Crystal record: CdGa2S2Se2 (P1)

This crystal was derived from MnGa2S2Se2 (P1) by replacing Mn by Cd.

HSE06: hybrid DFT (our DFT code), gave the structure
G0W0@r2SCAN: many-body GW (VASP), at the HSE06 geometry
r2SCAN: meta-GGA DFT (our DFT code), relaxed for itself

Computing times, on virtual CPUs of a shared AMD EPYC server
Method | k-points | One run
HSE06 (our DFT code) | 3×3×3 | 80 s on 1 CPU
r2SCAN (our DFT code) | 6×6×5 | 2.7 min on 1 CPU
MN15-L (VASP) | 6×6×5 | not given
r2SCAN+rVV10 (our DFT code) | 6×6×5 | 97 s on 1 CPU
LC-ωPBE (our DFT code) | 3×3×3 | 84 s on 1 CPU
G0W0@r2SCAN (VASP) | 3×3×3 | not given
evGW0@r2SCAN (VASP) | 2×2×2 | not given
One run is the wall time to compute the 7-atom cell from scratch, at fixed geometry with those k-points, plus any analysis of its bands, orbitals and charges, which differs between methods. Semilocal runs correct the energies, forces and stresses of HSE06 (our DFT code) and LC-ωPBE (our DFT code) for a coarse k-mesh, and a single run's time leaves them out.

The G0W0@r2SCAN gap is rough, as its basis and k-mesh aren't fully converged. The formation energy's elemental references include the S8 molecule. The HSE06 k-mesh is coarse, which can put its gap about 0.05 eV off.

Property | Method and value
Band gap (eV) | HSE06 gives 2.72, G0W0@r2SCAN gives 3.05, r2SCAN gives 2.25
Formation energy (eV/atom) | HSE06 gives −0.783, r2SCAN gives −0.805
Volume per atom (Å³) | HSE06 gives 24.75, r2SCAN gives 24.49
Bulk modulus (GPa) | HSE06 gives 39, r2SCAN gives 41

In HSE06 the gap is direct. The self-consistent evGW0@r2SCAN in the program VASP gives a band gap of 3.14 eV. LC-ωPBE typically makes a semiconductor's gap 4.5 eV too wide. The hybrid LC-ωPBE in our DFT code disagrees on the band gap, giving 7.73 eV.

At 0 K, PBEsol in our DFT code finds no imaginary vibration at the zone centre.

The crystal is triclinic (P1). Its primitive cell in POSCAR format:
CdGa2S2Se2
1.0
5.7112 -0.003 -0.0003
-0.007 5.743 0.0094
-2.8118 -2.7706 5.2785
S Cd Ga Se
2 1 2 2
Direct
0.395 0.8678 0.2609
0.5973 0.6264 0.7388
0.0021 0.0095 0.0018
0.2605 0.7632 0.4999
0.4998 0.5223 0.9986
0.1265 0.149 0.7188
0.8687 0.4182 0.2799